Relaxed structures: Cu2In2SO3

In Cu2In2SO3, every In atom was replaced by Al, Sc or Ga. Each began in the structure of Cu2In2SO3, and the atoms and the lattice relaxed within its symmetry.

Cu2In2SO3 (Cm), relaxed in PBEsol (our DFT code):
{"group": "Cm", "cell": {"a": 11.558, "b": 3.436, "c": 5.832, "beta": 91.39}, "sites": [["Cu", "2a", 0.0101, 0.5, 0.4778], ["Cu", "2a", 0.4965, 0.5, 0.1287], ["In", "2a", 0.2447, 0, 0.2406], ["In", "2a", 0.2726, 0.5, 0.7312], ["O", "2a", 0.1652, 0.5, 0.4112], ["O", "2a", 0.3353, 0.5, 0.086], ["O", "2a", 0.3557, 0, 0.5624], ["S", "2a", 0.1199, 0, 0.8622]]}

Cu2In2SO3 (Cm), relaxed in optPBE-vdW (VASP):
{"group": "Cm", "cell": {"a": 11.963, "b": 3.504, "c": 5.921, "beta": 90.51}, "sites": [["Cu", "2a", 0.0098, 0.5, 0.4777], ["Cu", "2a", 0.4907, 0.5, 0.1076], ["In", "2a", 0.2448, 0, 0.2458], ["In", "2a", 0.273, 0.5, 0.731], ["O", "2a", 0.1654, 0.5, 0.4162], ["O", "2a", 0.3336, 0.5, 0.0865], ["O", "2a", 0.3555, 0, 0.5618], ["S", "2a", 0.1272, 0, 0.8734]]}

Cu2In2SO3 (Cm), relaxed in LDA (CP2K):
{"group": "Cm", "cell": {"a": 11.429, "b": 3.416, "c": 5.802, "beta": 91.69}, "sites": [["Cu", "2a", 0.0099, 0.5, 0.4783], ["Cu", "2a", 0.4996, 0.5, 0.1404], ["In", "2a", 0.245, 0, 0.2369], ["In", "2a", 0.2717, 0.5, 0.7312], ["O", "2a", 0.1654, 0.5, 0.4082], ["O", "2a", 0.3366, 0.5, 0.085], ["O", "2a", 0.3548, 0, 0.5619], ["S", "2a", 0.117, 0, 0.8582]]}

Cu2Al2SO3 (Cm), relaxed in PBEsol (our DFT code):
{"group": "Cm", "cell": {"a": 11.504, "b": 3.016, "c": 5.148, "beta": 93.77}, "sites": [["Al", "2a", 0.251, 0, 0.2428], ["Al", "2a", 0.2696, 0.5, 0.7167], ["Cu", "2a", 0.0179, 0.5, 0.5254], ["Cu", "2a", 0.4895, 0.5, 0.1233], ["O", "2a", 0.1789, 0.5, 0.3945], ["O", "2a", 0.3255, 0.5, 0.0689], ["O", "2a", 0.3464, 0, 0.576], ["S", "2a", 0.1211, 0, 0.8523]]}

Cu2Al2SO3 (Cm), relaxed in optPBE-vdW (VASP):
{"group": "Cm", "cell": {"a": 11.85, "b": 3.055, "c": 5.195, "beta": 92.81}, "sites": [["Al", "2a", 0.2509, 0, 0.2469], ["Al", "2a", 0.2692, 0.5, 0.7189], ["Cu", "2a", 0.0163, 0.5, 0.5191], ["Cu", "2a", 0.4857, 0.5, 0.1046], ["O", "2a", 0.1804, 0.5, 0.4005], ["O", "2a", 0.3251, 0.5, 0.0697], ["O", "2a", 0.3448, 0, 0.5763], ["S", "2a", 0.1278, 0, 0.8639]]}

Cu2Sc2SO3 (Cm), relaxed in PBEsol (our DFT code):
{"group": "Cm", "cell": {"a": 11.26, "b": 3.313, "c": 5.666, "beta": 94.22}, "sites": [["Cu", "2a", 0.0154, 0.5, 0.4995], ["Cu", "2a", 0.4933, 0.5, 0.1244], ["O", "2a", 0.1703, 0.5, 0.4025], ["O", "2a", 0.3276, 0.5, 0.0824], ["O", "2a", 0.3539, 0, 0.5738], ["S", "2a", 0.1133, 0, 0.8477], ["Sc", "2a", 0.249, 0, 0.2437], ["Sc", "2a", 0.2772, 0.5, 0.7259]]}

Cu2Sc2SO3 (Cm), relaxed in optPBE-vdW (VASP):
{"group": "Cm", "cell": {"a": 11.63, "b": 3.365, "c": 5.765, "beta": 92.55}, "sites": [["Cu", "2a", 0.0132, 0.5, 0.4894], ["Cu", "2a", 0.4892, 0.5, 0.1099], ["O", "2a", 0.171, 0.5, 0.4103], ["O", "2a", 0.3272, 0.5, 0.0828], ["O", "2a", 0.3535, 0, 0.5714], ["S", "2a", 0.1216, 0, 0.8602], ["Sc", "2a", 0.2474, 0, 0.2478], ["Sc", "2a", 0.277, 0.5, 0.7282]]}

Cu2Ga2SO3 (Cm), relaxed in PBEsol (our DFT code):
{"group": "Cm", "cell": {"a": 11.536, "b": 3.133, "c": 5.327, "beta": 92.64}, "sites": [["Cu", "2a", 0.0141, 0.5, 0.506], ["Cu", "2a", 0.4917, 0.5, 0.12], ["Ga", "2a", 0.2473, 0, 0.2407], ["Ga", "2a", 0.2695, 0.5, 0.7246], ["O", "2a", 0.1719, 0.5, 0.4026], ["O", "2a", 0.3302, 0.5, 0.0775], ["O", "2a", 0.3507, 0, 0.5699], ["S", "2a", 0.1245, 0, 0.8587]]}

Cu2Ga2SO3 (Cm), relaxed in LDA (CP2K):
{"group": "Cm", "cell": {"a": 11.409, "b": 3.112, "c": 5.3, "beta": 93.3}, "sites": [["Cu", "2a", 0.0147, 0.5, 0.5111], ["Cu", "2a", 0.4948, 0.5, 0.1329], ["Ga", "2a", 0.2476, 0, 0.2369], ["Ga", "2a", 0.2689, 0.5, 0.7234], ["O", "2a", 0.1718, 0.5, 0.3976], ["O", "2a", 0.3309, 0.5, 0.0762], ["O", "2a", 0.3501, 0, 0.5698], ["S", "2a", 0.1212, 0, 0.8522]]}

Cu2Ga2SO3 (Cm), held on the lattice of Cu2In2SO3, relaxed in r2SCAN (our DFT code):
{"group": "Cm", "cell": {"a": 11.684, "b": 3.445, "c": 5.833, "beta": 90.83}, "sites": [["Cu", "2a", 0.4895, 0.5, 0.0506], ["Cu", "2a", 0.4995, 0, 0.4766], ["Ga", "2a", 0.2448, 0.5, 0.6805], ["Ga", "2a", 0.2693, 0, 0.251], ["O", "2a", 0.1577, 0.5, 0.412], ["O", "2a", 0.338, 0, 0.5608], ["O", "2a", 0.3435, 0.5, 0.1566], ["S", "2a", 0.1575, 0, 0.9119]]}

Cu2Ga2SO3 (Cm), held on the lattice of Cu2In2SO3, relaxed in PBEsol (our DFT code):
{"group": "Cm", "cell": {"a": 11.558, "b": 3.436, "c": 5.832, "beta": 91.38}, "sites": [["Cu", "2a", 0.0008, 0.5, 0.4755], ["Cu", "2a", 0.4882, 0.5, 0.0493], ["Ga", "2a", 0.2478, 0.5, 0.6864], ["Ga", "2a", 0.2663, 0, 0.2536], ["O", "2a", 0.1593, 0.5, 0.4114], ["O", "2a", 0.3408, 0, 0.5637], ["O", "2a", 0.3415, 0.5, 0.1513], ["S", "2a", 0.1554, 0, 0.9088]]}

Cu2Ga2SO3 (Cm), held on the lattice of Cu2In2SO3, relaxed in optPBE-vdW (VASP):
{"group": "Cm", "cell": {"a": 11.962, "b": 3.504, "c": 5.921, "beta": 90.52}, "sites": [["Cu", "2a", 0.0008, 0.5, 0.4821], ["Cu", "2a", 0.4877, 0.5, 0.0426], ["Ga", "2a", 0.2454, 0.5, 0.6857], ["Ga", "2a", 0.269, 0, 0.2516], ["O", "2a", 0.1587, 0.5, 0.4167], ["O", "2a", 0.3395, 0, 0.56], ["O", "2a", 0.3419, 0.5, 0.1461], ["S", "2a", 0.1571, 0, 0.9153]]}
